Relaxed structures: Zr2HfGeO8

In Zr2HfGeO8, one O atom in 16 (3-fold site) was replaced by N or F. All runs used one cell of 24 atoms, in which the atoms and the lattice relaxed.

N substituting for O (3-fold site) in Zr2HfGeO8 (I-4), 1 in 16, spin-polarized, relaxed in PBEsol (VASP):
24
Lattice="-2.3768 -2.5956 5.223 2.61 2.3781 5.2305 -5.0561 5.0431 -0.2149" pbc="T T T"
Ge -5.014 5.006 -0.157
O -3.961 3.943 0.814
O -1.07 1.086 0.894
O -3.961 3.932 3.383
N -0.867 0.902 3.522
O -6.271 3.397 4.115
O -3.388 6.245 4.146
O -3.429 1.319 4.18
O -1.322 3.428 4.161
Zr -4.932 4.928 5.011
Ge -2.404 2.408 5.145
O -3.493 3.511 6.016
O -1.337 1.325 6.09
O -3.918 0.922 6.743
O -0.925 3.919 6.752
O -0.882 -1.078 6.918
O 1.1 0.874 6.921
Hf -2.45 -0.037 7.719
Zr -4.926 2.485 7.667
Zr 0.065 2.451 7.748
Hf -2.484 4.925 7.656
O -3.238 3.262 8.587
O -1.293 1.276 8.742
Zr -2.297 2.304 10.329
